Computed properties of SrGe2Te3 (Immm)

SrGe2Te3 was derived from SrSn2Te3 (Immm) by replacing Sn by Ge.

Method
The geometry is from PBEsol (VASP, 500 eV cutoff) under symmetry constraints. Single-point runs followed with G0W0@HSE06 (VASP). Values from the machine-learned potential PET-OMat-S and r2SCAN (VASP) follow a separate relaxation.

Computing times, on virtual CPUs of a shared Intel Xeon server
Method | k-points | One run
PBEsol (VASP) | 5×5×5 | 82 s on 1 CPU
r2SCAN (VASP) | 5×5×5 | 3.1 min on 1 CPU
HSE06 (VASP) | 3×3×3 | 98 s on 8 CPUs
G0W0@HSE06 (VASP) | 2×2×2 | 3.4 min on 16 CPUs
PET-OMat-S | n/a | under 1 s on 1 CPU
One run is the wall time to compute the 6-atom cell from scratch, at fixed geometry with those k-points, plus any analysis of its bands, orbitals and charges, which differs between methods.

A machine-learned potential finds that this structure, once disturbed, distorts and gains at least 27 meV per atom. The G0W0@HSE06 gap is rough, as its basis and k-mesh aren't fully converged. Spin-orbit coupling is left out of the properties listed below, though the crystal holds Te.

Structure
The crystal is orthorhombic (Immm). Its primitive cell in POSCAR format:
SrGe2Te3
1.0
-4.3275 0 0
0 6.1918 0
2.1637 -3.0959 -6.617
Sr Ge Te
1 2 3
Direct
0 0 0
0.6636 0.6636 0.3271
0.3364 0.3364 0.6729
0 0.5 0
0.3157 0.8157 0.6314
0.6843 0.1843 0.3686

Sr has 6 Te at 3.10 to 3.26 Å; Ge has 6 Te at 2.96 to 3.11 Å.

Stability
At 0 K, PBEsol finds it unstable, with imaginary vibration at the zone centre (down to 95i cm⁻¹).

Properties
Property | PBEsol | G0W0@HSE06 | PET-OMat-S | r2SCAN
Band gap (eV) | 0.76 | 0.99 | n/a | 0.95
Formation energy (eV/atom) | −0.545 | n/a | −0.559 | −0.583
Volume per atom (Å³) | 29.55 | n/a | 31.29 | 30.79
Highest TO phonon at Γ (cm⁻¹) | 192 | n/a | 173 | 188

In PBEsol the gap is indirect; the valence edge is mainly Te p and Ge s; the conduction edge is mainly Ge p.